Li6NbAsO8 (P2)

Li6NbAsO8 was derived from Li6SbAsO8 (P2; itself made from Li3SbO4 by substitution) by replacing Sb by Nb.

VASP relaxed the cell in PBEsol, with PBE PAW potentials (Li_sv, O, As, Nb_sv), a 520 eV cutoff, Gaussian smearing of 0.02 eV. That geometry also served for the hybrid HSE06@PBE (GPAW). A copy was also relaxed with the machine-learned potential SevenNet-l3i5.

Computing times, on virtual CPUs of a shared server
Method | k-points | One run
PBEsol (VASP) | 6×4×5 | not given
TPSS (VASP) | 6×4×5 | not given
HSE06@PBE (GPAW) | 3×3×3 | 2.2 min on 4 CPUs
SevenNet-l3i5 | n/a | 1.8 s on 1 CPU
One run is the wall time to compute the 16-atom cell from scratch, at fixed geometry with those k-points, plus any analysis of its bands, orbitals and charges, which differs between methods.

Band gap (eV): PBEsol gives 3.20, HSE06@PBE gives 5.18
Formation energy (eV/atom): PBEsol gives −2.206, SevenNet-l3i5 gives −2.072
Volume per atom (Å³): PBEsol gives 8.88, SevenNet-l3i5 gives 9.30
Bulk modulus (GPa): SevenNet-l3i5 gives 87
Harmonic-mean electron mass (m_e): PBEsol gives 1.422

In PBEsol the gap is indirect; the valence edge is mainly O p; the conduction edge is mainly Nb d and O p.

At 0 K, SevenNet-l3i5 finds no imaginary vibration in a supercell of 64 atoms.

The crystal is monoclinic (P2). Its primitive cell in extended XYZ format, in Å:
16
Lattice="-1.6338 0 4.724 0 -5.9304 0 5.0744 0 -0.0155" pbc="T T T"
Li 2.537 -2.591 -0.008
Li 1.72 -3.644 2.354
Li 0 -3.743 0
Li -0.817 -2.308 2.362
Li 1.72 -0.714 2.354
Li 2.537 -5.101 -0.008
O 3.546 -0.532 1.217
O 3.46 -3.821 1.283
O 2.507 -2.125 3.658
O 0.934 -2.125 1.051
O 0.667 -5.225 1.267
O 2.774 -5.225 3.442
O -0.019 -3.821 3.425
O -0.105 -0.532 3.492
As -0.817 -5.033 2.362
Nb 0 -0.902 0

Nb has 6 O at 1.86 to 2.15 Å; As has 6 O at 1.80 to 1.96 Å.